Crystal record: FeNiMn2O6 (R3)

FeNiMn2O6 was built from NiTiO3 (R-3) by replacing 50% of the Ni by Fe in an ordered pattern, then replacing Ti by Mn.

How was it computed?
The geometry is from r2SCAN (VASP, 520 eV cutoff) under symmetry constraints. Values from the machine-learned potential SevenNet-0 follow a separate relaxation.

Computing times, on virtual CPUs of a shared Intel Xeon server
Method | k-points | One run
r2SCAN (VASP) | 8×8×8 | not given
SCAN (VASP) | 8×8×8 | not given
HSE06 (VASP) | 4×4×4 | not given
SevenNet-0 | n/a | under 1 s on 1 CPU
PBEsol+DMFT (w2dynamics) | 8×8×8 | 14 min on 16 CPUs
One run is the wall time to compute the 10-atom cell from scratch, at fixed geometry with those k-points, plus any analysis of its bands, orbitals and charges, which differs between methods. DMFT's k-points and times are for primitive cells, which can have fewer atoms, and one run covers its bands and all the iterations of its loop.

A machine-learned potential finds that this structure, once disturbed, distorts and gains at least 7 meV per atom. r2SCAN tends to overstate a metal's moments. r2SCAN often misses the gap of magnetic compounds like this one. The formation energy's elemental references include antiferromagnetic fcc Mn. Optical values are for the mean permittivity over polarisations, from direct transitions, broadened by 0.1 eV or more, and lack excitons, local fields and phonons. They have a k-mesh of their own (12×12×12), which can leave them a few per cent off. Where d or f shells are partly filled, semilocal DFT can put their empty levels several eV too low, or make an insulator a metal, and the spectrum is then far off. Bulk FeNiMn2O6 was computed with parallel spins. At its relaxed geometry under PBEsol, the lower of two antiparallel starts ends about 210 meV per magnetic atom lower, so the moment, gap and stability given are not the ground state's. A review of the runs doubts the reflectance at 589 nm, spin moment per atom and formation energy from PBEsol (VASP), as the run may have ended in a false, metastable or unconverged electronic or spin state.

Where are the atoms?
The crystal is trigonal (R3). Its primitive cell in POSCAR format:
FeNiMn2O6
1.0
2.4721 1.4273 4.5217
-2.4721 1.4273 4.5217
0 -2.8546 4.5217
O Mn Fe Ni
6 2 1 1
Direct
0.4418 0.0661 0.7273
0.5537 0.9375 0.272
0.0661 0.7273 0.4418
0.9375 0.272 0.5537
0.7273 0.4418 0.0661
0.272 0.5537 0.9375
0.6601 0.6601 0.6601
0.342 0.342 0.342
0.8529 0.8529 0.8529
0.1467 0.1467 0.1467

What does the calculation predict?
Property | r2SCAN | SevenNet-0
Formation energy (eV/atom) | −1.766 | n/a
Spin moment per atom (μB) | 1.20 | n/a
Volume per atom (Å³) | 9.57 | 10.24
Reflectance at 589 nm (%) | 32.6 | n/a

It has no band gap in r2SCAN, and the states at the Fermi level are mainly Mn d and Fe d. Dynamical mean-field theory (PBEsol+DMFT in w2dynamics; U = 7.2 eV and J = 0.82 eV on Fe d; U = 6.8 eV and J = 0.76 eV on Mn d; U = 8.9 eV and J = 0.93 eV on Ni d; a static U of 8 eV on O p) describes the paramagnet at 600 K. Such results depend on U and J, and a gap is typically 0.6 eV off. The paramagnet is an insulator, whose states are 89% Mn and Fe and Ni d just below the gap and 82% just above. It has a gap of about 1.8 eV and unscreened d moments of up to 3.8 μB.

What is known of its stability?
At 0 K, SevenNet-0 finds a vibration that is very soft or unstable.